Tetragonal Pt4Ni3Sn from first principles

The starting structure is a calculated one from the Alexandria database (agm006076182).

Method
Structure relaxed by PBEsol in the program VASP. Also run on that structure: the hybrid HSE06 (our DFT code) and the hybrid HISS (our DFT code). Relaxed separately: r2SCAN (our DFT code).

Computing times, on virtual CPUs of a shared AMD EPYC server
Method | k-points | One run
PBEsol (VASP) | 9×9×9 | not given
r2SCAN (our DFT code) | 9×9×9 | 72 s on 1 CPU
HSE06 (our DFT code) | 9×9×9 | 82 s on 16 CPUs
HISS (our DFT code) | 9×9×9 | 1.8 min on 16 CPUs
One run is the wall time to compute the 8-atom cell from scratch, at fixed geometry with those k-points, plus any analysis of its bands, orbitals and charges, which differs between methods.

HSE06 tends to make a metal's bands too wide and its moments too large, so a GGA is often nearer to measurement. HISS tends to make a metal's bands too wide and its moments too large, so a GGA is often nearer to measurement. HISS is a doubly range-separated hybrid on PBE, with exact exchange only at middle range. The density of states is a broadened average over interpolated bands, and can be 20% or more from the value at the Fermi level itself. The spins were started parallel.

Structure
The crystal is tetragonal (I4/mmm). Its primitive cell in extended XYZ format, in Å:
8
Lattice="0 -3.8938 0 -3.8938 0 0 1.9469 -1.9469 -7.3138" pbc="T T T"
Ni 0 0 0
Ni -1.947 -1.947 -3.675
Ni 0 -3.894 -3.639
Sn -1.947 -1.947 0
Pt -1.947 -3.894 -5.381
Pt 0 -1.947 -1.933
Pt 0 -1.947 -5.381
Pt -1.947 -3.894 -1.933

Properties
Property | PBEsol | HSE06 | r2SCAN | HISS
Formation energy (eV/atom) | −0.216 | n/a | n/a | n/a
Spin moment per atom (μB) | 0.23 | 0.52 | 0.40 | 0.55
Volume per atom (Å³) | 13.86 | n/a | n/a | n/a
Density of states within 0.4 eV of E_F (states/eV per atom) | 1.20 | 0.34 | 0.83 | 0.30

It has no band gap in PBEsol, and the states at the Fermi level are mainly Ni d and Pt d. It has none in HSE06 or HISS either.

Stability
At 0 K, PBEsol in our DFT code finds no imaginary vibration at the zone centre, though r2SCAN finds it unstable, with imaginary vibration at the zone centre (down to 212i cm⁻¹).